Relaxed structures: Ge3N4

A uniaxial stress strained Ge3N4 along [0001]. Positive strain is tensile. The atoms and the rest of the lattice relaxed, so that the only stress is the imposed one.

Ge3N4 (P63/m), -1.6% uniaxial strain along [0001], relaxed in PBE:
{"group": "P6_3/m", "cell": {"a": 8.155, "c": 3.064}, "sites": [["Ge", "6h", 0.1711, 0.4071, 0.75], ["N", "2d", "1/3", "2/3", 0.75], ["N", "6h", 0.0259, 0.3305, 0.25]]}

Ge3N4 (P63/m), -0.8% uniaxial strain along [0001], relaxed in PBE:
{"group": "P6_3/m", "cell": {"a": 8.142, "c": 3.089}, "sites": [["Ge", "6h", 0.171, 0.4067, 0.75], ["N", "2d", "1/3", "2/3", 0.75], ["N", "6h", 0.0267, 0.3305, 0.25]]}

Ge3N4 (P63/m), +1.6% uniaxial strain along [0001], other dimensions held, relaxed in PBE:
{"group": "P6_3/m", "cell": {"a": 8.129, "c": 3.164}, "sites": [["Ge", "6h", 0.1715, 0.4055, 0.75], ["N", "2d", "1/3", "2/3", 0.75], ["N", "6h", 0.0295, 0.3306, 0.25]]}
